Relaxed structures: Mg3V2O8

Biaxial strain was applied to Mg3V2O8 in the (001) plane. Positive strain is tensile. The atoms and the rest of the lattice relaxed, so that the only stress is the imposed one.

Mg3V2O8 (Cmce), relaxed in GAM (VASP):
{"group": "Cmce", "cell": {"a": 6.132, "b": 11.575, "c": 8.396}, "sites": [["Mg", "4a", 0, 0, 0], ["Mg", "8e", 0.25, 0.1362, 0.25], ["O", "8f", 0, 0.0014, 0.2443], ["O", "8f", 0, 0.2496, 0.7228], ["O", "16g", 0.2257, 0.1171, 0.501], ["V", "8f", 0, 0.1206, 0.6194]]}

Mg3V2O8 (Cmce), -1% biaxial strain in the (001) plane, relaxed in r2SCAN (our DFT code):
{"group": "Cmce", "cell": {"a": 5.971, "b": 11.323, "c": 8.352}, "sites": [["Mg", "4a", 0, 0, 0], ["Mg", "8e", 0.25, 0.1348, 0.75], ["O", "8f", 0, 0.0022, 0.7541], ["O", "8f", 0, 0.2482, 0.2733], ["O", "16g", 0.2299, 0.1183, 0.4996], ["V", "8f", 0, 0.1205, 0.3811]]}

Mg3V2O8 (Cmce), -1% biaxial strain in the (001) plane, relaxed in PBEsol (our DFT code):
{"group": "Cmce", "cell": {"a": 5.982, "b": 11.313, "c": 8.363}, "sites": [["Mg", "4a", 0, 0, 0], ["Mg", "8e", 0.25, 0.1351, 0.75], ["O", "8f", 0, 0.0025, 0.7541], ["O", "8f", 0, 0.2479, 0.2737], ["O", "16g", 0.2297, 0.1183, 0.4996], ["V", "8f", 0, 0.1199, 0.3812]]}

Mg3V2O8 (Cmce), -1% biaxial strain in the (001) plane, relaxed in GAM (VASP):
{"group": "Cmce", "cell": {"a": 6.071, "b": 11.458, "c": 8.462}, "sites": [["Mg", "4a", 0, 0, 0], ["Mg", "8e", 0.25, 0.1351, 0.25], ["O", "8f", 0, 0.0015, 0.2445], ["O", "8f", 0, 0.2497, 0.723], ["O", "16g", 0.2271, 0.1176, 0.5006], ["V", "8f", 0, 0.1207, 0.6187]]}

Mg3V2O8 (Cmce), -1% biaxial strain in the (001) plane, relaxed in HSE06 (our DFT code):
{"group": "Cmce", "cell": {"a": 5.979, "b": 11.313, "c": 8.352}, "sites": [["Mg", "4a", 0, 0, 0], ["Mg", "8e", 0.25, 0.1346, 0.75], ["O", "8f", 0, 0.0014, 0.7541], ["O", "8f", 0, 0.2483, 0.2759], ["O", "16g", 0.2274, 0.1179, 0.4988], ["V", "8f", 0, 0.1205, 0.3812]]}

Mg3V2O8 (Cmce), -0.5% biaxial strain in the (001) plane, relaxed in r2SCAN (our DFT code):
{"group": "Cmce", "cell": {"a": 6.001, "b": 11.38, "c": 8.321}, "sites": [["Mg", "4a", 0, 0, 0], ["Mg", "8e", 0.25, 0.1352, 0.75], ["O", "8f", 0, 0.0024, 0.7541], ["O", "8f", 0, 0.2482, 0.2735], ["O", "16g", 0.2293, 0.118, 0.4993], ["V", "8f", 0, 0.1204, 0.3806]]}

Mg3V2O8 (Cmce), -0.5% biaxial strain in the (001) plane, relaxed in PBEsol (our DFT code):
{"group": "Cmce", "cell": {"a": 6.012, "b": 11.37, "c": 8.332}, "sites": [["Mg", "4a", 0, 0, 0], ["Mg", "8e", 0.25, 0.1355, 0.75], ["O", "8f", 0, 0.0027, 0.7542], ["O", "8f", 0, 0.2479, 0.2739], ["O", "16g", 0.229, 0.1179, 0.4992], ["V", "8f", 0, 0.1198, 0.3807]]}

Mg3V2O8 (Cmce), -0.5% biaxial strain in the (001) plane, relaxed in GAM (VASP):
{"group": "Cmce", "cell": {"a": 6.102, "b": 11.516, "c": 8.429}, "sites": [["Mg", "4a", 0, 0, 0], ["Mg", "8e", 0.25, 0.1356, 0.75], ["O", "8f", 0, 0.0015, 0.7556], ["O", "8f", 0, 0.2496, 0.2771], ["O", "16g", 0.2264, 0.1173, 0.4992], ["V", "8f", 0, 0.1206, 0.3809]]}

Mg3V2O8 (Cmce), -0.5% biaxial strain in the (001) plane, relaxed in HSE06 (our DFT code):
{"group": "Cmce", "cell": {"a": 6.009, "b": 11.37, "c": 8.321}, "sites": [["Mg", "4a", 0, 0, 0], ["Mg", "8e", 0.25, 0.1351, 0.75], ["O", "8f", 0, 0.0015, 0.7542], ["O", "8f", 0, 0.2482, 0.276], ["O", "16g", 0.2267, 0.1176, 0.4985], ["V", "8f", 0, 0.1204, 0.3808]]}

Mg3V2O8 (Cmce), +0.5% biaxial strain in the (001) plane, relaxed in r2SCAN (our DFT code):
{"group": "Cmce", "cell": {"a": 6.061, "b": 11.494, "c": 8.262}, "sites": [["Mg", "4a", 0, 0, 0], ["Mg", "8e", 0.25, 0.1362, 0.25], ["O", "8f", 0, 0.0025, 0.2458], ["O", "8f", 0, 0.2481, 0.7262], ["O", "16g", 0.2279, 0.1173, 0.5014], ["V", "8f", 0, 0.1202, 0.6202]]}

Mg3V2O8 (Cmce), +0.5% biaxial strain in the (001) plane, relaxed in PBEsol (our DFT code):
{"group": "Cmce", "cell": {"a": 6.073, "b": 11.484, "c": 8.272}, "sites": [["Mg", "4a", 0, 0, 0], ["Mg", "8e", 0.25, 0.1365, 0.25], ["O", "8f", 0, 0.0028, 0.2458], ["O", "8f", 0, 0.2478, 0.7258], ["O", "16g", 0.2276, 0.1172, 0.5015], ["V", "8f", 0, 0.1197, 0.6201]]}

Mg3V2O8 (Cmce), +0.5% biaxial strain in the (001) plane, relaxed in GAM (VASP):
{"group": "Cmce", "cell": {"a": 6.163, "b": 11.632, "c": 8.364}, "sites": [["Mg", "4a", 0, 0, 0], ["Mg", "8e", 0.25, 0.1368, 0.25], ["O", "8f", 0, 0.0013, 0.2441], ["O", "8f", 0, 0.2495, 0.7227], ["O", "16g", 0.225, 0.1168, 0.5012], ["V", "8f", 0, 0.1206, 0.6198]]}

Mg3V2O8 (Cmce), +0.5% biaxial strain in the (001) plane, relaxed in HSE06 (our DFT code):
{"group": "Cmce", "cell": {"a": 6.07, "b": 11.484, "c": 8.261}, "sites": [["Mg", "4a", 0, 0, 0], ["Mg", "8e", 0.25, 0.1361, 0.75], ["O", "8f", 0, 0.0016, 0.7543], ["O", "8f", 0, 0.248, 0.2762], ["O", "16g", 0.2253, 0.117, 0.498], ["V", "8f", 0, 0.1202, 0.38]]}

Mg3V2O8 (Cmce), +1% biaxial strain in the (001) plane, relaxed in r2SCAN (our DFT code):
{"group": "Cmce", "cell": {"a": 6.091, "b": 11.551, "c": 8.233}, "sites": [["Mg", "4a", 0, 0, 0], ["Mg", "8e", 0.25, 0.1368, 0.25], ["O", "8f", 0, 0.0026, 0.2458], ["O", "8f", 0, 0.248, 0.726], ["O", "16g", 0.2272, 0.117, 0.5017], ["V", "8f", 0, 0.1201, 0.6206]]}

Mg3V2O8 (Cmce), +1% biaxial strain in the (001) plane, relaxed in PBEsol (our DFT code):
{"group": "Cmce", "cell": {"a": 6.103, "b": 11.541, "c": 8.243}, "sites": [["Mg", "4a", 0, 0, 0], ["Mg", "8e", 0.25, 0.137, 0.25], ["O", "8f", 0, 0.0028, 0.2458], ["O", "8f", 0, 0.2477, 0.7256], ["O", "16g", 0.2269, 0.1169, 0.5017], ["V", "8f", 0, 0.1196, 0.6205]]}

Mg3V2O8 (Cmce), +1% biaxial strain in the (001) plane, relaxed in GAM (VASP):
{"group": "Cmce", "cell": {"a": 6.194, "b": 11.69, "c": 8.333}, "sites": [["Mg", "4a", 0, 0, 0], ["Mg", "8e", 0.25, 0.1376, 0.75], ["O", "8f", 0, 0.0012, 0.756], ["O", "8f", 0, 0.2494, 0.2774], ["O", "16g", 0.2242, 0.1165, 0.4987], ["V", "8f", 0, 0.1205, 0.3799]]}

Mg3V2O8 (Cmce), +1% biaxial strain in the (001) plane, relaxed in HSE06 (our DFT code):
{"group": "Cmce", "cell": {"a": 6.1, "b": 11.541, "c": 8.232}, "sites": [["Mg", "4a", 0, 0, 0], ["Mg", "8e", 0.25, 0.1367, 0.25], ["O", "8f", 0, 0.0016, 0.2456], ["O", "8f", 0, 0.2479, 0.7236], ["O", "16g", 0.2246, 0.1167, 0.5022], ["V", "8f", 0, 0.1201, 0.6204]]}

Mg3V2O8 (Cmce), +1% biaxial strain in the (001) plane, other dimensions held, relaxed in r2SCAN (our DFT code):
{"group": "Cmce", "cell": {"a": 6.091, "b": 11.551, "c": 8.291}, "sites": [["Mg", "4a", 0, 0, 0], ["Mg", "8e", 0.25, 0.1363, 0.25], ["O", "8f", 0, 0.0021, 0.2457], ["O", "8f", 0, 0.2482, 0.7246], ["O", "16g", 0.2267, 0.1168, 0.5014], ["V", "8f", 0, 0.1201, 0.6202]]}

Mg3V2O8 (Cmce), +1% biaxial strain in the (001) plane, other dimensions held, relaxed in PBEsol (our DFT code):
{"group": "Cmce", "cell": {"a": 6.103, "b": 11.541, "c": 8.301}, "sites": [["Mg", "4a", 0, 0, 0], ["Mg", "8e", 0.25, 0.1366, 0.25], ["O", "8f", 0, 0.0024, 0.2457], ["O", "8f", 0, 0.2479, 0.7242], ["O", "16g", 0.2264, 0.1167, 0.5014], ["V", "8f", 0, 0.1196, 0.62]]}

Mg3V2O8 (Cmce), +1% biaxial strain in the (001) plane, other dimensions held, relaxed in GAM (VASP):
{"group": "Cmce", "cell": {"a": 6.194, "b": 11.69, "c": 8.396}, "sites": [["Mg", "4a", 0, 0, 0], ["Mg", "8e", 0.25, 0.1371, 0.75], ["O", "8f", 0, 0.0008, 0.7561], ["O", "8f", 0, 0.2497, 0.2787], ["O", "16g", 0.2237, 0.1164, 0.4989], ["V", "8f", 0, 0.1205, 0.3803]]}

Mg3V2O8 (Cmce), +1% biaxial strain in the (001) plane, other dimensions held, relaxed in HSE06 (our DFT code):
{"group": "Cmce", "cell": {"a": 6.1, "b": 11.541, "c": 8.291}, "sites": [["Mg", "4a", 0, 0, 0], ["Mg", "8e", 0.25, 0.1363, 0.25], ["O", "8f", 0, 0.0011, 0.2455], ["O", "8f", 0, 0.2481, 0.7222], ["O", "16g", 0.224, 0.1165, 0.502], ["V", "8f", 0, 0.1201, 0.6199]]}
